Relaxed structures: MgTaNbO6

Films of MgTaNbO6 with (100) faces were cut to different thicknesses. Each has the bulk's composition, and bare surfaces. The in-plane lattice was held at the bulk's, and all atoms relaxed.

The (100) surface of MgTaNbO6 (P-421m), 4.7 Å film, relaxed in r2SCAN:
18
Lattice="4.7222 0 0 0 9.1916 0 0 0 17.2795" pbc="T T F"
O 4.067 8.543 6.444
O 3.744 2.287 6.544
O 4.025 5.229 6.467
Ta 4.485 0.771 7.485
Nb 4.441 3.813 7.479
Mg 4.513 6.898 7.484
O 1.024 2.282 8.098
O 1.018 5.294 8.297
O 1.016 8.513 8.318
O 3.377 0.679 8.961
O 3.379 3.897 8.982
O 3.385 6.91 9.181
Mg 2.151 2.293 9.796
Nb 2.08 5.378 9.801
Ta 2.124 8.421 9.794
O 1.383 6.905 10.735
O 1.706 0.648 10.836
O 1.664 3.962 10.813

The (100) surface of MgTaNbO6 (P-421m), 7.1 Å film, relaxed in r2SCAN:
27
Lattice="4.7222 0 0 0 9.1916 0 0 0 19.643" pbc="T T F"
O 4.225 5.221 6.434
O 4.212 8.565 6.429
O 3.942 2.296 6.528
Mg 0.042 6.905 7.395
Ta 4.614 0.765 7.516
Nb 4.597 3.824 7.493
O 1.131 2.282 8.145
O 1.144 5.235 8.34
O 1.129 8.553 8.339
O 3.389 0.706 8.939
O 3.396 3.887 8.938
O 3.346 6.907 8.977
Mg 2.361 2.303 9.821
Nb 2.361 5.398 9.821
Ta 2.361 8.39 9.821
O 1.334 0.706 10.704
O 1.326 3.887 10.705
O 1.376 6.907 10.666
O 3.578 5.235 11.303
O 3.593 8.553 11.304
O 3.591 2.282 11.498
Ta 0.108 0.765 12.127
Nb 0.126 3.824 12.15
Mg 4.68 6.905 12.248
O 0.78 2.296 13.115
O 0.497 5.221 13.209
O 0.51 8.565 13.214

The (100) surface of MgTaNbO6 (P-421m), 9.5 Å film, relaxed in r2SCAN:
36
Lattice="4.7222 0 0 0 9.1916 0 0 0 22.0065" pbc="T T F"
O 4.157 5.204 6.4
O 4.154 8.555 6.417
O 3.83 2.271 6.529
Mg 4.633 6.892 7.417
Ta 4.553 0.74 7.515
Nb 4.486 3.8 7.456
O 1.05 2.297 8.104
O 1.034 5.287 8.336
O 1.056 8.541 8.367
O 3.318 0.701 8.918
O 3.305 3.895 8.906
O 3.25 6.896 8.963
Mg 2.229 2.286 9.763
Nb 2.179 5.343 9.812
Ta 2.301 8.385 9.838
O 1.339 0.683 10.742
O 1.341 3.902 10.733
O 1.369 6.893 10.715
O 3.73 2.299 11.292
O 3.702 5.29 11.273
O 3.7 8.509 11.265
Ta 4.662 0.807 12.168
Nb 4.54 3.849 12.194
Mg 4.59 6.906 12.244
O 0.889 2.296 13.043
O 0.944 5.297 13.1
O 0.957 8.491 13.088
O 3.417 0.651 13.639
O 3.396 3.905 13.671
O 3.411 6.894 13.903
Ta 2.192 8.452 14.491
Mg 2.272 2.3 14.589
Nb 2.125 5.391 14.551
O 1.469 6.921 15.478
O 1.793 0.637 15.59
O 1.796 3.987 15.606
